Crystal record: Ba3SrN2Br2 (Pm)

Ba3SrN2Br2 was built from Sr2NBr (R-3m) by replacing 75% of the Sr by Ba in an ordered pattern.

How was it computed?
Structure relaxed by PBEsol in the program VASP. Also run on that structure: GLLB-SC (GPAW).

Computing times, on virtual CPUs of a shared Intel Xeon server
Method | k-points | One run
PBEsol (VASP) | 7×4×4 | not given
GLLB-SC (GPAW) | 7×4×4 | 10 min on 2 CPUs
One run is the wall time to compute the 8-atom cell from scratch, at fixed geometry with those k-points, plus any analysis of its bands, orbitals and charges, which differs between methods.

The formation energy's elemental references include the Br2 molecule. The thermal expansion is from quasi-harmonic theory to first order, for the perfect crystal. Against 85 measured crystals, PBEsol's mean coefficient was typically 8% off in insulators and 12% in metals, mostly too low, and one time in ten a quarter off or more. The phonons were computed in supercells, with k-meshes of their own. The learned potential's expansion is only a rough guide: typically 10% off PBEsol's, and at times a third or more.

What does the calculation predict?
Property | PBEsol | GLLB-SC
Band gap (eV) | 1.05 | 2.86
Formation energy (eV/atom) | −1.372 | n/a
Volume per atom (Å³) | 27.12 | n/a
Mean linear thermal expansion coefficient at 300 K (10⁻⁶/K) | 16.5 | n/a

In PBEsol the gap is direct in this ordered cell; the valence edge is mainly N p; the conduction edge is mainly Ba d and Sr d. Local-orbital LDA in the program SIESTA disagrees on the formation energy, giving −1.769 eV/atom.

What is known of its stability?
At 0 K, PBEsol finds no imaginary vibration at the zone centre. Its PBEsol energy of mixing from Sr2NBr and Ba2NBr in the R-3m structure is +9 meV/atom.

Where are the atoms?
The crystal is monoclinic (Pm). Its primitive cell in JSON:
{"lattice_angstrom": [[-2.0126, -3.4859, 0.0], [-6.0554, 3.4961, -0.0034], [2.0153, -1.1635, -7.7067]], "species": ["N", "N", "Br", "Br", "Ba", "Ba", "Ba", "Sr"], "fractional": [[0.5, 0.0026, 0.4933], [0.0, 0.496, 0.497], [0.0, 0.0172, 0.0154], [0.5, 0.4911, 0.0037], [0.0, 0.2261, 0.6814], [0.5, 0.7263, 0.6836], [0.0, 0.769, 0.3064], [0.5, 0.2718, 0.319]]}